Computed properties of Cs2PdCuF6 (Fm-3m)

Cs2PdCuF6 was modelled from Cs2PdAgF6 (Fm-3m; itself made from Rb2PdAgF6 by substitution) by replacing Ag by Cu.

PBE: plane-wave DFT (Quantum ESPRESSO), gave the structure
PET-MAD-S 1.6: machine-learned potential, relaxed for itself

Computing times, on virtual CPUs of a shared server
Method | k-points | One run
PBE (Quantum ESPRESSO) | 6×6×6 | 2.5 min on 2 CPUs
PET-MAD-S 1.6 | n/a | under 1 s on 1 CPU
One run is the wall time to compute the 10-atom cell from scratch, at fixed geometry with those k-points, plus any analysis of its bands, orbitals and charges, which differs between methods.

A machine-learned potential finds that this structure, once disturbed, distorts and gains at least 39 meV per atom. The density of states is a broadened average over interpolated bands, and can be 20% or more from the value at the Fermi level itself.

The crystal is cubic (Fm-3m). Its primitive cell in JSON:
{"lattice_angstrom": [[0.0, 4.3263, 4.3263], [4.3263, 0.0, 4.3263], [4.3263, 4.3263, 0.0]], "species": ["F", "F", "F", "F", "F", "F", "Pd", "Cu", "Cs", "Cs"], "fractional": [[0.2559, 0.2559, 0.7441], [0.2559, 0.7441, 0.7441], [0.7441, 0.7441, 0.2559], [0.2559, 0.7441, 0.2559], [0.7441, 0.2559, 0.7441], [0.7441, 0.2559, 0.2559], [0.0, 0.0, 0.0], [0.5, 0.5, 0.5], [0.25, 0.25, 0.25], [0.75, 0.75, 0.75]]}

Property | PBE | PET-MAD-S 1.6
Formation energy (eV/atom) | −1.919 | −2.180
Volume per atom (Å³) | 16.20 | 15.41
Density of states at E_F (states/eV per atom) | 0.41 | n/a

It has no band gap in PBE, and the states at the Fermi level are mainly Pd d and F p.

At 0 K, PET-MAD-S 1.6 finds it unstable, with imaginary vibration at the zone centre (down to 225i cm⁻¹).